Crystal record: CdNbO3 (R-3)

CdNbO3 was modelled from MnNbO3 (R-3) by replacing Mn by Cu, then replacing Cu by Cd.

How was it computed?
VASP relaxed the cell in PBEsol, with PBE PAW potentials (O, Nb_sv, Cd), a 520 eV cutoff, Gaussian smearing of 0.1 eV. That geometry also served for r2SCAN (VASP). A copy was also relaxed with the machine-learned potential MACE-MPA-0.

Computing times, on virtual CPUs of a shared AMD EPYC server
Method | k-points | One run
PBEsol (VASP) | 8×8×8 | 2.7 min on 6 CPUs
r2SCAN (VASP) | 8×8×8 | 9.1 min on 12 CPUs
rMS-RPBEl (VASP) | 8×8×8 | 10 min on 12 CPUs
CAM-B3LYP (VASP) | 3×3×3 | 9.8 min on 16 CPUs
HSE06 (VASP) | 3×3×3 | 9 min on 16 CPUs
MACE-MPA-0 | n/a | under 1 s on 1 CPU
One run is the wall time to compute the 10-atom cell from scratch, at fixed geometry with those k-points, plus any analysis of its bands, orbitals and charges, which differs between methods. Semilocal runs correct the energies, forces and stresses of CAM-B3LYP (VASP) and HSE06 (VASP) for a coarse k-mesh, and a single run's time leaves them out.

The cell's proportions changed by 29% as it relaxed. A machine-learned potential finds that this structure, once disturbed, distorts and gains at least 113 meV per atom. Optical values are for the mean permittivity over polarisations, from direct transitions, broadened by 0.1 eV or more, and lack excitons, local fields and phonons. They have a k-mesh of their own (12×12×12), which can leave them a few per cent off.

Where are the atoms?
The crystal is trigonal (R-3). Its primitive cell in POSCAR format:
CdNbO3
1.0
2.6296 1.5182 6.075
-2.6296 1.5182 6.075
0 -3.0364 6.075
O Cd Nb
6 2 2
Direct
0.0547 0.4404 0.6882
0.9453 0.5596 0.3118
0.4404 0.6882 0.0547
0.5596 0.3118 0.9453
0.6882 0.0547 0.4404
0.3118 0.9453 0.5596
0.8657 0.8657 0.8657
0.1343 0.1343 0.1343
0.6552 0.6552 0.6552
0.3448 0.3448 0.3448

What does the calculation predict?
Property | Method and value
Formation energy (eV/atom) | PBEsol gives −2.048, MACE-MPA-0 gives −2.024
Volume per atom (Å³) | PBEsol gives 14.55, MACE-MPA-0 gives 15.75
Reflectance at 589 nm (%) | PBEsol gives 19.9, r2SCAN gives 19.9
Refractive index at 589 nm | PBEsol gives 2.03, r2SCAN gives 1.90

It has no band gap in PBEsol.

What is known of its stability?
At 0 K, MACE-MPA-0 finds it unstable against strain.